Relaxed structures: Ca4ZnO5

Films of Ca4ZnO5 were cut with (100) or (110) faces. Each has the bulk's composition, and bare surfaces. Indices refer to the conventional cell of the ordered crystal (I4). On the cubic axes of the simpler crystal in which Ca and Zn aren't told apart, (100) is of the type {310} and (110) is of the type {210}. The in-plane lattice was held at the bulk's, and all atoms relaxed.

Ca4ZnO5 (I4), relaxed in HSE06:
{"group": "I4", "cell": {"a": 7.39, "c": 4.784}, "sites": [["Ca", "8c", 0.1015, 0.7034, 0.9999], ["O", "2a", 0, 0, 0.9641], ["O", "8c", 0.0941, 0.7109, 0.4963], ["Zn", "2a", 0, 0, 0.5356]]}

Ca4ZnO5 (I4), relaxed in r2SCAN:
{"group": "I4", "cell": {"a": 7.385, "c": 4.775}, "sites": [["Ca", "8c", 0.1011, 0.7035, 0], ["O", "2a", 0, 0, 0.9645], ["O", "8c", 0.0942, 0.7109, 0.4965], ["Zn", "2a", 0, 0, 0.534]]}

Ca4ZnO5 (I4), relaxed in r2SCAN+rVV10:
{"group": "I4", "cell": {"a": 7.364, "c": 4.753}, "sites": [["Ca", "8c", 0.1008, 0.7035, 0], ["O", "2a", 0, 0, 0.9665], ["O", "8c", 0.0942, 0.711, 0.4967], ["Zn", "2a", 0, 0, 0.5317]]}

The (100) surface of Ca4ZnO5 (I4), 11.0 Å film, relaxed in HSE06:
30
Lattice="7.3921 0 0 0 4.7835 0 0 0 23.4341" pbc="T T F"
Ca 6.914 0.004 6.504
O 6.966 2.409 6.498
Ca 1.67 2.378 7.266
O 1.681 0.029 7.384
O 3.675 2.607 8.153
Zn 3.571 4.575 8.285
O 5.766 0.028 8.516
Ca 5.864 2.394 8.543
Ca 0.739 4.782 9.542
O 0.712 2.407 9.566
O 2.979 0.018 10.254
Ca 2.932 2.379 10.283
Ca 5.23 4.781 10.908
O 5.296 2.408 10.97
O 0 0.159 11.717
Zn 0 2.239 11.717
O 2.096 2.408 12.464
Ca 2.163 4.781 12.526
O 4.414 0.018 13.18
Ca 4.46 2.379 13.151
O 6.68 2.407 13.868
Ca 6.653 4.782 13.893
O 1.626 0.028 14.918
Ca 1.528 2.394 14.891
Zn 3.821 4.575 15.149
O 3.718 2.607 15.281
O 5.711 0.029 16.05
Ca 5.722 2.378 16.168
Ca 0.478 0.004 16.93
O 0.426 2.409 16.936

The (100) surface of Ca4ZnO5 (I4), 11.0 Å film, relaxed in PBEsol:
30
Lattice="7.3497 0 0 0 4.7489 0 0 0 23.4341" pbc="T T F"
Ca 6.87 0.003 6.529
O 6.923 2.392 6.532
Ca 1.665 2.361 7.285
O 1.666 0.027 7.401
O 3.659 2.584 8.175
Zn 3.551 4.554 8.31
O 5.742 0.027 8.537
Ca 5.838 2.376 8.558
Ca 0.733 4.746 9.55
O 0.719 2.387 9.555
O 2.955 0.017 10.276
Ca 2.917 2.362 10.29
Ca 5.202 4.745 10.912
O 5.271 2.39 10.97
O 0 0.148 11.717
Zn 0 2.234 11.717
O 2.079 2.39 12.464
Ca 2.148 4.745 12.522
Ca 4.433 2.362 13.144
O 4.395 0.017 13.158
O 6.631 2.387 13.879
Ca 6.617 4.746 13.885
O 1.607 0.027 14.897
Ca 1.512 2.376 14.876
Zn 3.798 4.554 15.124
O 3.69 2.584 15.259
O 5.683 0.027 16.033
Ca 5.685 2.361 16.149
Ca 0.48 0.003 16.905
O 0.427 2.392 16.902

The (100) surface of Ca4ZnO5 (I4), 11.0 Å film, relaxed in r2SCAN:
30
Lattice="7.3868 0 0 0 4.7731 0 0 0 23.4341" pbc="T T F"
Ca 6.899 0.004 6.502
O 6.957 2.402 6.505
Ca 1.675 2.373 7.262
O 1.682 0.027 7.385
O 3.677 2.603 8.158
Zn 3.57 4.573 8.292
O 5.767 0.027 8.527
Ca 5.866 2.388 8.549
Ca 0.734 4.771 9.538
O 0.716 2.4 9.557
O 2.974 0.017 10.258
Ca 2.932 2.374 10.284
Ca 5.228 4.77 10.91
O 5.299 2.401 10.969
O 0 0.156 11.717
Zn 0 2.24 11.717
O 2.088 2.401 12.465
Ca 2.159 4.77 12.524
O 4.412 0.017 13.176
Ca 4.455 2.374 13.151
O 6.67 2.4 13.877
Ca 6.653 4.771 13.896
O 1.619 0.027 14.908
Ca 1.521 2.388 14.885
Zn 3.817 4.573 15.142
O 3.709 2.603 15.277
O 5.705 0.027 16.049
Ca 5.712 2.373 16.173
Ca 0.488 0.004 16.932
O 0.43 2.402 16.929

The (100) surface of Ca4ZnO5 (I4), 11.0 Å film, relaxed in r2SCAN+rVV10:
30
Lattice="7.3628 0 0 0 4.7545 0 0 0 23.4341" pbc="T T F"
Ca 6.87 0.005 6.508
O 6.929 2.392 6.516
Ca 1.672 2.365 7.266
O 1.678 0.025 7.392
O 3.668 2.586 8.166
Zn 3.565 4.562 8.299
O 5.748 0.026 8.538
Ca 5.851 2.379 8.562
Ca 0.73 4.753 9.541
O 0.714 2.39 9.56
O 2.964 0.016 10.264
Ca 2.924 2.365 10.287
Ca 5.211 4.752 10.915
O 5.284 2.391 10.971
O 0 0.147 11.717
Zn 0 2.24 11.717
O 2.079 2.391 12.463
Ca 2.152 4.752 12.519
Ca 4.439 2.365 13.147
O 4.399 0.016 13.17
O 6.648 2.39 13.874
Ca 6.633 4.753 13.893
O 1.614 0.026 14.897
Ca 1.511 2.379 14.872
Zn 3.798 4.562 15.135
O 3.695 2.586 15.268
O 5.685 0.025 16.042
Ca 5.691 2.365 16.168
Ca 0.493 0.005 16.926
O 0.434 2.392 16.918

The (110) surface of Ca4ZnO5 (I4), 10.4 Å film, relaxed in HSE06:
20
Lattice="5.7482 -0.0033 0 -1.9878 4.3509 0 0 0 22.3299" pbc="T T F"
Ca 3.796 1.716 6.569
O 2.887 3.991 6.654
O 1.979 0.91 7.54
Ca 1.058 3.096 7.632
Zn -1.695 4.303 8.293
O -0.994 2.359 8.442
Ca 2.905 1.337 9.641
O 1.841 3.489 9.655
O 0.924 0.446 10.512
Ca -0.072 2.608 10.638
Ca 2.83 3.934 11.691
O 3.812 1.766 11.818
Ca 1.841 0.851 12.689
O 0.912 3.065 12.675
O 5.61 0.117 13.888
Zn 4.598 1.919 14.037
Ca 1.722 3.399 14.698
O 2.771 1.272 14.79
O -0.152 2.603 15.676
Ca 0.972 0.426 15.761

The (110) surface of Ca4ZnO5 (I4), 10.4 Å film, relaxed in PBEsol:
20
Lattice="5.7137 0 0 -1.9735 4.3194 0 0 0 22.3299" pbc="T T F"
Ca 3.804 1.727 6.603
O 2.903 3.98 6.704
O 2.001 0.919 7.562
Ca 1.065 3.084 7.646
Zn -1.676 4.298 8.354
O -0.968 2.333 8.479
Ca 2.903 1.333 9.648
O 1.831 3.462 9.672
O 0.916 0.44 10.498
Ca -0.065 2.587 10.635
Ca 2.813 3.902 11.695
O 3.795 1.755 11.832
Ca 1.819 0.838 12.682
O 0.912 3.042 12.658
O 5.571 0.099 13.851
Zn 4.549 1.921 13.976
Ca 1.699 3.373 14.684
O 2.723 1.249 14.768
O -0.182 2.57 15.625
Ca 0.931 0.414 15.727

The (110) surface of Ca4ZnO5 (I4), 10.4 Å film, relaxed in r2SCAN:
20
Lattice="5.7426 -0.0001 0 -1.9836 4.3415 0 0 0 22.3299" pbc="T T F"
Ca 3.812 1.73 6.576
O 2.91 3.995 6.683
O 1.992 0.915 7.546
Ca 1.062 3.095 7.628
Zn -1.689 4.31 8.334
O -0.982 2.35 8.462
Ca 2.915 1.339 9.64
O 1.846 3.483 9.659
O 0.919 0.441 10.494
Ca -0.067 2.601 10.633
Ca 2.829 3.923 11.697
O 3.816 1.765 11.836
Ca 1.83 0.843 12.69
O 0.91 3.055 12.671
O 5.601 0.11 13.868
Zn 4.582 1.927 13.995
Ca 1.716 3.394 14.702
O 2.755 1.263 14.784
O -0.174 2.586 15.647
Ca 0.948 0.422 15.754

The (110) surface of Ca4ZnO5 (I4), 10.4 Å film, relaxed in r2SCAN+rVV10:
20
Lattice="5.7233 0.0013 0 -1.9758 4.3245 0 0 0 22.3299" pbc="T T F"
Ca 3.796 1.727 6.583
O 2.901 3.977 6.696
O 1.979 0.909 7.557
Ca 1.049 3.081 7.63
Zn -1.702 4.297 8.365
O -0.979 2.328 8.476
Ca 2.908 1.335 9.641
O 1.848 3.472 9.659
O 0.913 0.437 10.492
Ca -0.065 2.59 10.632
Ca 2.82 3.908 11.698
O 3.807 1.759 11.838
Ca 1.823 0.839 12.689
O 0.901 3.039 12.671
O 5.592 0.103 13.854
Zn 4.577 1.939 13.964
Ca 1.72 3.388 14.699
O 2.752 1.263 14.773
O -0.17 2.574 15.634
Ca 0.945 0.425 15.746
